Monoclinic Y4Ni2Ru2Ga from first principles

This crystal was derived from Y4Co4Ga (C2/m) by replacing Co by Ni, then replacing 50% of the Ni by Ru in an ordered pattern.

Structure relaxed by r2SCAN in our DFT code. Also run on that structure: the hybrid HSE06 (our DFT code). Relaxed separately: PBEsol (our DFT code) and the machine-learned potential MACE-MPA-0.

Computing times, on virtual CPUs of a shared AMD EPYC server
Method | k-points | One run
r2SCAN (our DFT code) | 8×8×4 | 2.7 min on 1 CPU
r2SCAN (VASP) | 8×8×4 | not given
PBEsol (our DFT code) | 8×8×4 | 1.9 min on 1 CPU
r2SCAN+rVV10 (VASP) | 8×8×4 | not given
mBEEF (VASP) | 8×8×4 | not given
HSE06 (our DFT code) | 8×8×4 | 2.5 min on 8 CPUs
HSEsol (our DFT code) | 8×8×4 | 2.4 min on 8 CPUs
MACE-MPA-0 | n/a | under 1 s on 1 CPU
One run is the wall time to compute the 9-atom cell from scratch, at fixed geometry with those k-points, plus any analysis of its bands, orbitals and charges, which differs between methods.

The properties listed below are for a state with no moment on Ni. HSE06 tends to make a metal's bands too wide and its moments too large, so a GGA is often nearer to measurement. The density of states is a broadened average over interpolated bands, and can be 20% or more from the value at the Fermi level itself.

The crystal is monoclinic (Cm). Its primitive cell in extended XYZ format, in Å:
9
Lattice="5.1614 -2.044 -0.1446 5.1614 2.044 -0.1446 -2.9495 0 8.6115" pbc="T T T"
Ru 3.034 0 3.173
Ru 3.022 0 7.228
Ni 4.391 0 5.166
Ni 4.374 0 1.034
Ga -0.002 0 0.015
Y -0.05 0 3.271
Y 7.36 0 5.023
Y 0.037 0 7.171
Y 7.326 0 1.208

Property | Method and value
Formation energy (eV/atom) | r2SCAN gives −0.469, PBEsol gives −0.442, MACE-MPA-0 gives −0.469
Volume per atom (Å³) | r2SCAN gives 20.00, PBEsol gives 19.39, MACE-MPA-0 gives 20.39
Bulk modulus (GPa) | MACE-MPA-0 gives 90
Density of states within 0.4 eV of E_F (states/eV per atom) | r2SCAN gives 0.69, HSE06 gives 0.50, PBEsol gives 0.74

It has no band gap in r2SCAN. It has none in HSE06 or HSEsol either.

At 0 K, MACE-MPA-0 finds no imaginary vibration in a supercell of 36 atoms. Its r2SCAN energy of mixing from Y4Ni4Ga and Y4Ru4Ga in the C2/m structure is −20 meV/atom.